Relaxed structures: Nb

Hydrostatic pressure was applied to Nb. The atoms and the lattice relaxed at each pressure.

Nb (Im-3m), at 4 GPa, relaxed in PBE (GPAW):
{"group": "Im-3m", "cell": {"a": 3.281}, "sites": [["Nb", "2a", 0, 0, 0]]}

Nb (Im-3m), at 8 GPa, relaxed in PBE (GPAW):
{"group": "Im-3m", "cell": {"a": 3.259}, "sites": [["Nb", "2a", 0, 0, 0]]}

Nb (Im-3m), at 16 GPa, relaxed in PBE (GPAW):
{"group": "Im-3m", "cell": {"a": 3.219}, "sites": [["Nb", "2a", 0, 0, 0]]}
